Relaxed structures: CaRu2As2

In CaRu2As2, every Ru atom was replaced by Ni, Cu or Os. Each began in the structure of CaRu2As2, and the atoms and the lattice relaxed within its symmetry.

CaCu2As2 (I4/mmm), relaxed in r2SCAN:
{"group": "I4/mmm", "cell": {"a": 4.073, "c": 10.748}, "sites": [["As", "4e", 0, 0, 0.3762], ["Ca", "2a", 0, 0, 0], ["Cu", "4d", 0, 0.5, 0.25]]}

CaCu2As2 (I4/mmm), relaxed in PBEsol:
{"group": "I4/mmm", "cell": {"a": 4.022, "c": 10.758}, "sites": [["As", "4e", 0, 0, 0.3767], ["Ca", "2a", 0, 0, 0], ["Cu", "4d", 0, 0.5, 0.25]]}

CaOs2As2 (I4/mmm), relaxed in PBEsol:
{"group": "I4/mmm", "cell": {"a": 4.201, "c": 10.165}, "sites": [["As", "4e", 0, 0, 0.3689], ["Ca", "2a", 0, 0, 0], ["Os", "4d", 0, 0.5, 0.25]]}

CaNi2As2 (I4/mmm), held on the lattice of CaRu2As2, relaxed in r2SCAN:
{"group": "I4/mmm", "cell": {"a": 4.18, "c": 10.356}, "sites": [["As", "4e", 0, 0, 0.3603], ["Ca", "2a", 0, 0, 0], ["Ni", "4d", 0, 0.5, 0.25]]}

CaNi2As2 (I4/mmm), held on the lattice of CaRu2As2, relaxed in PBEsol:
{"group": "I4/mmm", "cell": {"a": 4.162, "c": 10.201}, "sites": [["As", "4e", 0, 0, 0.3624], ["Ca", "2a", 0, 0, 0], ["Ni", "4d", 0, 0.5, 0.25]]}
